Relaxed structures: Rb2PdN2O4Cl2

Films of Rb2PdN2O4Cl2 were cut with (001) or (100) faces. Each has the bulk's composition, and bare surfaces. The in-plane lattice was held at the bulk's, and all atoms relaxed.

Rb2PdN2O4Cl2 (Cmce), relaxed in HSE06:
{"group": "Cmce", "cell": {"a": 15.236, "b": 7.799, "c": 7.994}, "sites": [["Cl", "8f", 0, 0.2078, 0.2074], ["N", "8d", 0.1323, 0, 0], ["O", "16g", 0.1726, 0.104, 0.9145], ["Pd", "4a", 0, 0, 0], ["Rb", "8d", 0.137, 0, 0.5]]}

Rb2PdN2O4Cl2 (Cmce), relaxed in PBEsol:
{"group": "Cmce", "cell": {"a": 15.093, "b": 7.565, "c": 7.738}, "sites": [["Cl", "8f", 0, 0.215, 0.2142], ["N", "8d", 0.133, 0, 0], ["O", "16g", 0.1742, 0.1103, 0.9129], ["Pd", "4a", 0, 0, 0], ["Rb", "8d", 0.1358, 0, 0.5]]}

The (001) surface of Rb2PdN2O4Cl2 (Cmce), 11.6 Å film, relaxed in HSE06:
33
Lattice="7.7112 0 0 -3.8556 7.6062 0 0 0 24.0397" pbc="T T F"
Cl 1.926 0 6.402
O -0.897 2.575 7.368
O 2.959 5.031 7.368
Pd 0.112 0 7.859
N 0.056 2.001 7.875
N 3.911 5.605 7.875
Rb 3.854 2.147 8.064
Rb -0.001 5.459 8.064
O 0.933 2.651 8.438
O 4.789 4.955 8.438
Cl 6.116 0 9.454
Cl 2.175 0 10.427
O 4.684 2.628 11.359
O 0.829 4.978 11.359
Pd 3.856 0 12.02
N 3.856 2.012 12.02
Rb 0 2.072 12.02
Rb 3.856 5.534 12.02
N 0 5.594 12.02
O 3.027 2.628 12.681
O -0.829 4.978 12.681
Cl 5.536 0 13.613
Cl 1.596 0 14.586
O -0.933 2.651 15.602
O 2.922 4.955 15.602
Rb 3.857 2.147 15.976
Rb 0.001 5.459 15.976
Pd 7.6 0 16.181
N -0.056 2.001 16.165
N 3.8 5.605 16.165
O 0.897 2.575 16.672
O 4.753 5.031 16.672
Cl 5.786 0 17.638

The (001) surface of Rb2PdN2O4Cl2 (Cmce), 11.6 Å film, relaxed in PBEsol:
33
Lattice="7.563 0 0 -3.7815 7.5423 0 0 0 24.0397" pbc="T T F"
Cl 1.915 0 6.582
O -0.894 2.555 7.56
O 2.888 4.987 7.56
Pd 0.141 0 8.077
N 0.075 1.99 8.079
N 3.856 5.552 8.079
Rb 3.806 2.105 8.241
Rb 0.025 5.437 8.241
O 0.958 2.661 8.64
O 4.739 4.881 8.64
Cl 6.002 0 9.666
Cl 2.122 0 10.403
O 4.605 2.628 11.332
O 0.823 4.915 11.332
Pd 3.782 0 12.02
Rb 0 2.033 12.02
N 3.782 2.003 12.02
N 0 5.539 12.02
Rb 3.782 5.509 12.02
O 2.958 2.628 12.707
O -0.823 4.915 12.707
Cl 5.441 0 13.636
Cl 1.561 0 14.373
O -0.958 2.661 15.4
O 2.824 4.881 15.4
Rb 3.757 2.105 15.798
Rb -0.025 5.437 15.798
Pd 7.422 0 15.963
N -0.075 1.99 15.96
N 3.707 5.552 15.96
O 0.894 2.555 16.48
O 4.676 4.987 16.48
Cl 5.648 0 17.458

The (001) surface of Rb2PdN2O4Cl2 (Cmce), 11.6 Å film, relaxed in r2SCAN:
33
Lattice="7.6456 0 0 -3.8228 7.5892 0 0 0 24.0397" pbc="T T F"
Cl 1.923 0 6.556
O -0.902 2.577 7.577
O 2.921 5.012 7.577
Pd 0.131 0 8.062
N 0.066 2.005 8.083
N 3.889 5.584 8.083
Rb 3.841 2.131 8.241
Rb 0.018 5.459 8.241
O 0.947 2.664 8.655
O 4.769 4.925 8.655
Cl 6.059 0 9.669
Cl 2.142 0 10.404
O 4.638 2.642 11.326
O 0.815 4.948 11.326
Pd 3.823 0 12.02
N 3.823 2.019 12.02
Rb 0 2.062 12.02
Rb 3.823 5.527 12.02
N 0 5.57 12.02
O 3.008 2.642 12.714
O -0.815 4.948 12.714
Cl 5.503 0 13.636
Cl 1.587 0 14.371
O -0.947 2.664 15.384
O 2.876 4.925 15.384
Rb 3.805 2.131 15.799
Rb -0.018 5.459 15.799
Pd 7.515 0 15.978
N -0.066 2.005 15.957
N 3.756 5.584 15.957
O 0.902 2.577 16.463
O 4.724 5.012 16.463
Cl 5.723 0 17.483

The (100) surface of Rb2PdN2O4Cl2 (Cmce), 7.6 Å film, relaxed in HSE06:
22
Lattice="8.2317 0 0 0 7.7112 0 0 0 18.2622" pbc="T T F"
O 3.745 0.995 6.504
O 7.861 2.86 6.504
O 0.371 4.851 6.504
O 4.487 6.716 6.504
Rb 0 0 7.112
N 4.116 0 7.111
N 0 3.856 7.111
Rb 4.116 3.856 7.112
Pd 4.116 0 9.131
Cl 5.835 1.576 9.131
Cl 1.719 2.28 9.131
Pd 0 3.856 9.131
Cl 6.513 5.431 9.131
Cl 2.397 6.135 9.131
Rb 0 0 11.151
N 4.116 0 11.151
N 0 3.856 11.151
Rb 4.116 3.856 11.151
O 3.745 0.995 11.758
O 7.861 2.86 11.758
O 0.371 4.851 11.758
O 4.487 6.716 11.758

The (100) surface of Rb2PdN2O4Cl2 (Cmce), 7.6 Å film, relaxed in PBEsol:
22
Lattice="7.766 0 0 0 7.563 0 0 0 18.2622" pbc="T T F"
O 3.488 0.999 6.501
O 7.371 2.783 6.501
O 0.395 4.78 6.501
O 4.278 6.564 6.501
Rb 0 0 7.141
N 3.883 0 7.116
N 0 3.782 7.116
Rb 3.883 3.782 7.141
Pd 3.883 0 9.131
Cl 5.561 1.617 9.131
Cl 1.678 2.164 9.131
Pd 0 3.782 9.131
Cl 6.088 5.399 9.131
Cl 2.205 5.946 9.131
Rb 0 0 11.122
N 3.883 0 11.146
N 0 3.782 11.146
Rb 3.883 3.782 11.122
O 3.488 0.999 11.761
O 7.371 2.783 11.761
O 0.395 4.78 11.761
O 4.278 6.564 11.761

The (100) surface of Rb2PdN2O4Cl2 (Cmce), 7.6 Å film, relaxed in r2SCAN:
22
Lattice="7.7614 0 0 0 7.6456 0 0 0 18.2622" pbc="T T F"
O 3.436 0.976 6.489
O 7.317 2.847 6.489
O 0.445 4.799 6.489
O 4.325 6.67 6.489
Rb 0 0 7.096
N 3.881 0 7.103
N 0 3.823 7.103
Rb 3.881 3.823 7.096
Pd 3.881 0 9.131
Cl 5.555 1.645 9.131
Cl 1.675 2.178 9.131
Pd 0 3.823 9.131
Cl 6.087 5.468 9.131
Cl 2.206 6.001 9.131
Rb 0 0 11.167
N 3.881 0 11.16
N 0 3.823 11.16
Rb 3.881 3.823 11.167
O 3.436 0.976 11.773
O 7.317 2.847 11.773
O 0.445 4.799 11.773
O 4.325 6.67 11.773
